Trigonal In2Al3AsBi4 from first principles

In2Al3AsBi4 was derived from In2Al3AsSb4 (R3m; itself made from AlSb by substitution) by replacing Sb by Bi.

How was it computed?
Our DFT code relaxed the cell in r2SCAN, with our DFT code's soft PAW datasets, plane waves to 500 eV, Gaussian smearing of 0.1 eV. A copy was also relaxed with PBEsol (our DFT code), the machine-learned potential PET-OMAD-S and the hybrid HISS (our DFT code).

Computing times, on virtual CPUs of a shared AMD EPYC server
Method | k-points | One run
r2SCAN (our DFT code) | 8×8×8 | 3.7 min on 1 CPU
PBEsol (our DFT code) | 8×8×8 | 2.3 min on 1 CPU
r2SCAN+SOC (our DFT code) | 8×8×8 | 2.1 min on 4 CPUs
MGGAC (VASP) | 8×8×8 | not given
HISS (our DFT code) | 8×8×8 | 79 s on 16 CPUs
HSE06 (our DFT code) | 8×8×8 | 82 s on 16 CPUs
PET-OMAD-S | n/a | under 1 s on 1 CPU
One run is the wall time to compute the 10-atom cell from scratch, at fixed geometry with those k-points, plus any analysis of its bands, orbitals and charges, which differs between methods.

HISS tends to make a metal's bands too wide and its moments too large, so a GGA is often nearer to measurement. HISS is a doubly range-separated hybrid on PBE, with exact exchange only at middle range. The density of states is a broadened average over interpolated bands, and can be 20% or more from the value at the Fermi level itself.

Where are the atoms?
The crystal is trigonal (R3m). Its primitive cell in fractional coordinates:
a, b, c = 4.509, 4.509, 18.719 Å; α, β, γ = 96.92°, 96.92°, 60°
Al 0.0006 0.0006 0.0018
Al 0.6011 0.6011 0.8034
Al 0.796 0.796 0.3881
As 0.4517 0.4517 0.3551
In 0.1992 0.1992 0.5976
In 0.4039 0.4039 0.2116
Bi 0.6508 0.6508 0.9524
Bi 0.2515 0.2515 0.7544
Bi 0.8454 0.8454 0.5362
Bi 0.0498 0.0498 0.1495

What does the calculation predict?
Property | r2SCAN | PBEsol | PET-OMAD-S | HISS
Formation energy (eV/atom) | −0.063 | 0.063 | 0.061 | n/a
Volume per atom (Å³) | 32.64 | 32.29 | 32.25 | 31.91
Bulk modulus (GPa) | n/a | n/a | 41 | n/a
Density of states at E_F (states/eV per atom) | 0.05 | 0.09 | n/a | 0.03
Highest phonon at Γ (cm⁻¹) | 298 | 292 | 288 | n/a

It has no band gap in r2SCAN. It has none in HISS or HSE06 either.

What is known of its stability?
At 0 K, r2SCAN finds no imaginary vibration at the zone centre.